Relaxed structures: AlF3

Hydrostatic pressure was applied to AlF3. The atoms and the lattice relaxed at each pressure.

AlF3 (R-3c), at 2 GPa, relaxed in PBE (VASP):
{"group": "R-3c", "cell": {"a": 4.921, "c": 12.583}, "sites": [["Al", "6b", 0, 0, 0], ["F", "18e", 0, 0.4128, 0.25]]}

AlF3 (R-3c), at 4 GPa, relaxed in PBE (VASP):
{"group": "R-3c", "cell": {"a": 4.815, "c": 12.575}, "sites": [["Al", "6b", 0, 0, 0], ["F", "18e", 0, 0.3953, 0.25]]}

AlF3 (R-3c), at 6 GPa, relaxed in PBE (VASP):
{"group": "R-3c", "cell": {"a": 4.731, "c": 12.572}, "sites": [["Al", "6b", 0, 0, 0], ["F", "18e", 0, 0.3829, 0.25]]}

AlF3 (R-3c), at 8 GPa, relaxed in PBE (VASP):
{"group": "R-3c", "cell": {"a": 4.664, "c": 12.565}, "sites": [["Al", "6b", 0, 0, 0], ["F", "18e", 0, 0.3739, 0.25]]}
